Relaxed structures: Nb3Ga

In Nb3Ga, one Ga atom in 8 was replaced by Si or Sb. All runs used one cell of 32 atoms, in which the atoms and the lattice relaxed.

Nb3Ga (Pm-3n), relaxed in r2SCAN (VASP):
{"group": "Pm-3n", "cell": {"a": 5.185}, "sites": [["Ga", "2a", 0, 0, 0], ["Nb", "6d", 0, 0.25, 0.5]]}

Si substituting for Ga in Nb3Ga (Pm-3n), 1 in 8, relaxed in PBEsol (VASP):
{"group": "Im-3", "cell": {"a": 10.219}, "sites": [["Ga", "6b", 0, 0, 0.5], ["Ga", "8c", 0.25, 0.25, 0.25], ["Nb", "24g", 0, 0.246, 0.124], ["Nb", "24g", 0, 0.251, 0.3762], ["Si", "2a", 0, 0, 0]]}

Sb substituting for Ga in Nb3Ga (Pm-3n), 1 in 8, relaxed in PBEsol (VASP):
{"group": "Im-3", "cell": {"a": 10.266}, "sites": [["Ga", "6b", 0, 0, 0.5], ["Ga", "8c", 0.25, 0.25, 0.25], ["Nb", "24g", 0, 0.2492, 0.3763], ["Nb", "24g", 0, 0.2547, 0.126], ["Sb", "2a", 0, 0, 0]]}

Sb substituting for Ga in Nb3Ga (Pm-3n), 1 in 8, relaxed in r2SCAN (VASP):
{"group": "Im-3", "cell": {"a": 10.406}, "sites": [["Ga", "6b", 0, 0, 0.5], ["Ga", "8c", 0.25, 0.25, 0.25], ["Nb", "24g", 0, 0.2493, 0.3761], ["Nb", "24g", 0, 0.2551, 0.1263], ["Sb", "2a", 0, 0, 0]]}
